Relaxed structures: Fe3Sn

The outermost plane of Sn on both faces of a (10-10) film of Fe3Sn was replaced by Ga, Ge or Pb. The film has 16 atoms in its cell. They relaxed, at the in-plane lattice that an earlier step gave it.

A (10-10) film of Fe3Sn, about 9 Å thick, spin-polarized, relaxed in PBEsol:
16
Lattice="5.3521 0 0 0 4.2533 0 0 0 20.7255" pbc="T T F"
Sn 0 1.063 6.397
Fe 2.676 1.063 6.801
Fe 1.486 3.19 7.335
Fe 3.866 3.19 7.335
Fe 1.421 1.063 8.779
Fe 3.931 1.063 8.779
Fe 2.676 3.19 9.465
Sn 0 3.19 9.577
Sn 2.676 1.063 11.148
Fe 0 1.063 11.261
Fe 1.255 3.19 11.947
Fe 4.097 3.19 11.947
Fe 1.19 1.063 13.391
Fe 4.162 1.063 13.391
Fe 0 3.19 13.924
Sn 2.676 3.19 14.329

A (10-10) film of Fe3Sn, about 9 Å thick, with Ga for the outermost Sn, spin-polarized, relaxed in PBEsol:
16
Lattice="5.3521 0 0 0 4.2533 0 0 0 20.9327" pbc="T T F"
Ga 0 1.063 6.763
Fe 2.676 1.063 6.981
Fe 1.399 3.19 7.434
Fe 3.953 3.19 7.434
Fe 1.388 1.063 8.894
Fe 3.964 1.063 8.894
Fe 2.676 3.19 9.468
Sn 0 3.19 9.729
Sn 2.676 1.063 11.204
Fe 0 1.063 11.465
Fe 1.288 3.19 12.039
Fe 4.064 3.19 12.039
Fe 1.277 1.063 13.499
Fe 4.075 1.063 13.499
Fe 0 3.19 13.952
Ga 2.676 3.19 14.17

A (10-10) film of Fe3Sn, about 9 Å thick, with Ge for the outermost Sn, spin-polarized, relaxed in PBEsol:
16
Lattice="5.3521 0 0 0 4.2533 0 0 0 20.9327" pbc="T T F"
Ge 0 1.063 6.794
Fe 2.676 1.063 6.996
Fe 1.363 3.19 7.401
Fe 3.989 3.19 7.401
Fe 1.359 1.063 8.893
Fe 3.993 1.063 8.893
Fe 2.676 3.19 9.415
Sn 0 3.19 9.749
Sn 2.676 1.063 11.184
Fe 0 1.063 11.518
Fe 1.317 3.19 12.039
Fe 4.035 3.19 12.039
Fe 1.313 1.063 13.532
Fe 4.039 1.063 13.532
Fe 0 3.19 13.937
Ge 2.676 3.19 14.138

A (10-10) film of Fe3Sn, about 9 Å thick, with Pb for the outermost Sn, spin-polarized, relaxed in PBEsol:
16
Lattice="5.3521 0 0 0 4.2533 0 0 0 20.9327" pbc="T T F"
Pb 0 1.063 6.313
Fe 2.676 1.063 6.902
Fe 1.504 3.19 7.458
Fe 3.848 3.19 7.458
Fe 1.424 1.063 8.877
Fe 3.928 1.063 8.877
Fe 2.676 3.19 9.588
Sn 0 3.19 9.673
Fe 0 1.063 11.345
Sn 2.676 1.063 11.26
Fe 1.252 3.19 12.056
Fe 4.1 3.19 12.056
Fe 1.172 1.063 13.474
Fe 4.18 1.063 13.474
Fe 0 3.19 14.031
Pb 2.676 3.19 14.62
